Relaxed structures: SnGeSi10

One point defect at a time was put into SnGeSi10: Si vacancy (site 8 of 10); Ge interstitial. The perfect cell has 36 atoms. Its lattice was held, and the atoms relaxed.

SnGeSi10 (Cm), relaxed in PBEsol (GPAW):
{"group": "Cm", "cell": {"a": 17.111, "b": 3.92, "c": 7.845, "beta": 103.26}, "sites": [["Ge", "2a", 0.2497, 0, 0.8747], ["Si", "2a", 0.0021, 0.5, 0.2477], ["Si", "2a", 0.079, 0.5, 0.5442], ["Si", "2a", 0.0819, 0.5, 0.0364], ["Si", "2a", 0.1594, 0, 0.5912], ["Si", "2a", 0.1609, 0, 0.0691], ["Si", "2a", 0.3347, 0.5, 0.9179], ["Si", "2a", 0.3454, 0.5, 0.4216], ["Si", "2a", 0.4183, 0.5, 0.714], ["Si", "2a", 0.4208, 0.5, 0.2051], ["Si", "2a", 0.4979, 0, 0.7526], ["Sn", "2a", 0.25, 0, 0.3754]]}

A neutral Si vacancy (site 8 of 10) in SnGeSi10 (Cm), 36-atom cell, relaxed in PBEsol (GPAW):
35
Lattice="1.8005 -3.9201 -7.6361 8.5557 1.9601 0.0008 -1.8005 -7.8403 7.6361" pbc="T T T"
Si 2.694 -3.908 -5.416
Si 6.901 -1.951 -4.515
Si 8.186 -3.922 -4.18
Si 3.398 -7.858 -3.204
Si 3.324 -3.88 -3.15
Sn 4.931 -5.868 -2.861
Sn 4.954 -1.945 -2.845
Si 8.978 -3.917 -1.906
Si 1.73 -7.859 -1.55
Si 1.616 -3.865 -1.531
Si 6.073 -1.842 -0.555
Si 6.019 -9.863 -0.531
Si 5.91 -5.849 -0.514
Si 7.557 0.065 -0.43
Si 7.19 -7.823 -0.312
Si 7.228 -3.893 -0.297
Si 2.686 -7.856 0.644
Si 2.683 -3.882 0.603
Si 2.659 -0.013 0.617
Ge 4.086 -9.825 0.927
Ge 4.118 -1.924 0.912
Ge 4.036 -5.876 0.961
Si -0.435 -9.807 1.874
Si -0.401 -5.878 1.875
Si -0.386 -1.943 1.854
Si 0.869 -7.855 2.207
Si 0.897 -3.906 2.188
Si 5.09 -5.924 3.148
Si 5.088 -1.958 3.11
Si 6.398 -7.857 3.485
Si 6.373 -3.932 3.472
Si 1.45 -7.903 4.496
Sn 3.115 -5.94 4.805
Si 7.152 -3.946 5.738
Si -0.281 -7.964 6.146

A neutral Ge interstitial in SnGeSi10 (Cm), 36-atom cell, relaxed in PBEsol (GPAW):
37
Lattice="1.8005 -3.9201 -7.6361 8.5557 1.9601 0.0008 -1.8005 -7.8403 7.6361" pbc="T T T"
Si 2.674 -3.919 -5.459
Ge 5.384 -3.923 -4.698
Si 6.955 -1.867 -4.503
Si 8.19 -3.919 -4.146
Si 3.325 -3.918 -3.146
Sn 4.943 -5.975 -2.786
Sn 4.937 -1.862 -2.785
Si 8.952 -7.831 -1.893
Si 8.947 -3.937 -1.888
Si 8.954 -0.001 -1.889
Si 1.707 -7.844 -1.571
Si 1.647 -3.931 -1.499
Si 5.95 -9.797 -0.528
Si 5.954 -5.877 -0.472
Si 5.975 -1.954 -0.48
Si 7.23 -7.844 -0.275
Si 7.229 -3.926 -0.273
Si 7.236 0.02 -0.268
Si 2.635 -0.005 0.509
Si 2.683 -7.82 0.592
Si 2.658 -3.948 0.646
Ge 4.058 -9.769 0.917
Ge 4.047 -2.001 0.927
Ge 4.059 -5.881 0.966
Si -0.378 -9.782 1.872
Si -0.388 -5.889 1.873
Si -0.407 -1.961 1.894
Si 0.907 -7.834 2.127
Si 0.867 -3.923 2.179
Si 5.096 -5.885 3.123
Si 5.157 -2.054 3.133
Si 6.452 -7.773 3.482
Si 6.444 -3.994 3.481
Si 1.567 -7.796 4.359
Si 1.554 -3.957 4.402
Sn 3.161 -5.877 4.774
Si -0.121 -7.834 5.976
